Crystal record: BaSrCa4P2Sb2 (I4mm)

BaSrCa4P2Sb2 was modelled from BaCa2PSb (P4mm) by replacing 50% of the Ba by Sr in an ordered pattern.

How was it computed?
Structure relaxed by HSE06 in the program VASP. Relaxed separately: r2SCAN (VASP) and the machine-learned potential SevenNet-l3i5.

Computing times, on virtual CPUs of a shared Intel Xeon server
Method | k-points | One run
HSE06 (VASP) | 2×2×2 | 8.7 min on 2 CPUs
r2SCAN (VASP) | 4×4×4 | 4.7 min on 2 CPUs
LAK (VASP) | 4×4×4 | 3.7 min on 6 CPUs
SCAN+rVV10 (VASP) | 4×4×4 | 4 min on 4 CPUs
PBE0-1/3 (VASP) | 2×2×2 | 3.8 min on 16 CPUs
SevenNet-l3i5 | n/a | under 1 s on 1 CPU
One run is the wall time to compute the 10-atom cell from scratch, at fixed geometry with those k-points, plus any analysis of its bands, orbitals and charges, which differs between methods. Semilocal runs correct the energies, forces and stresses of HSE06 (VASP) and PBE0-1/3 (VASP) for a coarse k-mesh, and a single run's time leaves them out.

Spin-orbit coupling is left out of the properties listed below, though the crystal holds Sb. The formation energy's elemental references include orthorhombic P. The HSE06 k-mesh is coarse, which can put its gap about 0.1 eV off.

Where are the atoms?
The crystal is tetragonal (I4mm). Its primitive cell in extended XYZ format, in Å:
10
Lattice="-5.2743 5.2743 0 -5.2743 -5.2743 0 5.2743 0 6.6175" pbc="T T T"
P 0 0 3.568
P -5.274 0 3.768
Ca -7.892 0 2.912
Ca -2.657 0 2.912
Ca -5.274 -2.618 2.912
Ca -5.274 2.618 2.912
Sb -2.637 -2.637 0.972
Sb -2.637 2.637 0.972
Sr 0 0 0.094
Ba 0 0 6.612

What does the calculation predict?
Property | HSE06 | r2SCAN | SevenNet-l3i5
Band gap (eV) | 2.27 | 1.97 | n/a
Formation energy (eV/atom) | −1.129 | −1.209 | −1.010
Volume per atom (Å³) | 36.82 | 36.90 | 37.92
Bulk modulus (GPa) | 27 | 28 | 24
Harmonic-mean electron mass (m_e) | n/a | 0.506 | n/a

In HSE06 the gap is indirect; the valence edge is mainly Sb p. PBE0-1/3 typically makes a semiconductor's gap 1.1 eV too wide. The hybrid PBE0-1/3 in the program VASP disagrees on the band gap, giving 3.34 eV.

What is known of its stability?
At 0 K, PBEsol in the program VASP finds a vibration that is very soft or unstable, though local-orbital AM05 in the program SIESTA finds no imaginary vibration at the zone centre. Its HSE06 energy of mixing from BaCa2PSb and SrCa2PSb in the P4mm structure is +5 meV/atom.